Relaxed structures: MoSSe

In MoSSe, every Mo atom was replaced by Zr or W. Each began in the structure of MoSSe, and the atoms and the lattice relaxed within its symmetry.

ZrSSe (P-6m2), held on the lattice of MoSSe, relaxed in PBE+D3(BJ) (GPAW):
{"group": "P-6m2", "cell": {"a": 3.21, "c": 12.394}, "sites": [["S", "2i", "2/3", "1/3", 0.3659], ["Se", "2h", "1/3", "2/3", 0.151], ["Zr", "1d", "1/3", "2/3", 0.5], ["Zr", "1e", "2/3", "1/3", 0]]}
